Crystal record: Au4Cu (I4/mmm)

The starting structure is a calculated one from the Alexandria database (agm003194954).

Structure relaxed by r2SCAN in our DFT code. Relaxed separately: PBEsol (our DFT code).

Computing times, on virtual CPUs of a shared AMD EPYC server
Method | k-points | One run
r2SCAN (our DFT code) | 12×12×12 | 68 s on 1 CPU
PBEsol (our DFT code) | 12×12×12 | 40 s on 1 CPU
TM (VASP) | 12×12×12 | not given
r2SCAN+D4+SOC (our DFT code) | 12×12×12 | 69 s on 2 CPUs
HSE06 (our DFT code) | 10×10×10 | 34 s on 12 CPUs
One run is the wall time to compute the 5-atom cell from scratch, at fixed geometry with those k-points, plus any analysis of its bands, orbitals and charges, which differs between methods.

The plasma energy is the unscreened one, from the bands' slopes on the Fermi surface, which was sampled on a fine grid of its own, and not on the k-mesh. It is not the plasmon's energy, which is shifted by transitions between bands. Among metals that have been measured, Drude fits to optical data mostly come within 10% of such values for simple and noble metals. They are up to about 40% lower for transition metals and their compounds, and lower still for strongly correlated ones. The mean over directions is a root mean square. Spin-orbit coupling can matter with Au: in tests on metals with 5d elements, it lowered the plasma energy by 5% typically and 17% at most. The resistivity is only the part that phonons cause in a perfect, ordered crystal, by the Boltzmann equation with harmonic phonons and no thermal expansion. In tests, half of 74 compounds measured 1.1 to 2 times r2SCAN's value, or 1.2 to 2.1 times PBEsol's, in part from their defects. A quarter measured more, carbides often several times as much, and a few about a third less than was computed. Spin-orbit coupling is left out, and can matter with Au: in tests with Ta, W, Re, Ir and Pt, leaving it out put the resistivity 4 to 36% low. The mean over directions is the inverse of the mean conductivity, and is near a polycrystal's value.

Tetragonal, I4/mmm (No. 139), with a = 2.925 Å, c = 19.104 Å
Cu 2a (0, 0, 0)
Au 4e (0, 0, 0.1964), 4e (0, 0, 0.4119)

At 0 K, r2SCAN finds no imaginary vibration in a supercell of 625 atoms.

Property | Method and value
Formation energy (eV/atom) | r2SCAN gives −0.028, PBEsol gives −0.026
Volume per atom (Å³) | r2SCAN gives 16.34, PBEsol gives 15.89
Resistivity from phonons at 300 K (mean over directions), in μΩ cm | r2SCAN gives 3.27, PBEsol gives 2.87
Drude plasma energy (mean over directions), in eV | r2SCAN gives 8.83, PBEsol gives 8.48

It has no band gap in r2SCAN. It has none in HSE06 either.

A sample of this composition has been made, with a cell that fits Fm-3m (Lu et al., 1966).